Computed properties of C3H9Br2ITe (C2/c)

C3H9Br2ITe was modelled from C3H9Br2IS (C2/c) by replacing S by Te.

Method
We optimised the atoms and lattice with plane-wave PBEsol in our DFT code, keeping the symmetry. For comparison we relaxed it with the hybrid HSE06 (VASP).

Computing times, on virtual CPUs of a shared AMD EPYC server
Method | k-points | One run
PBEsol (our DFT code) | 3×3×2 | 94 s on 2 CPUs
r2SCAN (VASP) | 3×3×2 | not given
PBEsol0 (VASP) | 2×2×1 | not given
HSE06 (VASP) | 2×2×1 | not given
One run is the wall time to compute the 64-atom cell from scratch, at fixed geometry with those k-points, plus any analysis of its bands, orbitals and charges, which differs between methods. Semilocal runs correct the energies, forces and stresses of HSE06 (VASP) for a coarse k-mesh, and a single run's time leaves them out.

An atom moved by 1.0 Å as the cell relaxed, so its bonds may not be those that it was built with. Spin-orbit coupling is left out of the properties listed below, though the crystal holds I and Te. The formation energy's elemental references include the Br2 molecule, diamond-cubic C and the I2 molecule. The HSE06 k-mesh is coarse, which can put its gap about 0.05 eV off.

Properties
Method | Band gap (eV) | Formation energy (eV/atom) | Volume per atom (Å³) | Bulk modulus (GPa)
PBEsol | 2.11 | −0.221 | 16.86 | 4
HSE06 | 3.32 | −0.221 | 18.38 | n/a

In PBEsol the gap is nearly direct; the valence edge is mainly I p and Br p; the conduction edge is mainly I p and Br p. The machine-learned potential MACE-MPA-0 has no result, as it relaxes the crystal to another structure.

Stability
At 0 K, PBEsol finds a vibration that is very soft or unstable.

Structure
data_C3H9Br2ITe
_symmetry_space_group_name_H-M 'C2/c'
_symmetry_Int_Tables_number 15
_cell_length_a 15.836
_cell_length_b 10.675
_cell_length_c 14.769
_cell_angle_alpha 90
_cell_angle_beta 120.16
_cell_angle_gamma 90
loop_
_atom_site_label
_atom_site_fract_x
_atom_site_fract_y
_atom_site_fract_z
H1 0.1205 0.0832 0.5472
H2 0.0753 0.0676 0.0608
H3 0.1682 0.0122 0.6759
H4 0.2465 0.3153 0.157
H5 0.3661 0.2441 0.2308
H6 0.2675 0.1911 0.2503
H7 0.1729 0.3688 0.3648
H8 0.13 0.4721 0.2523
H9 0.0787 0.4828 0.3376
C1 0.1386 0.0047 0.0919
C2 0.2869 0.2288 0.1938
C3 0.1442 0.4623 0.3329
Te1 0.2476 0.0953 0.0723
Br1 0.1968 0.1084 0.3764
Br2 0.4511 0.2087 0.068
I1 0 0.1057 0.25
I2 0 0.5 0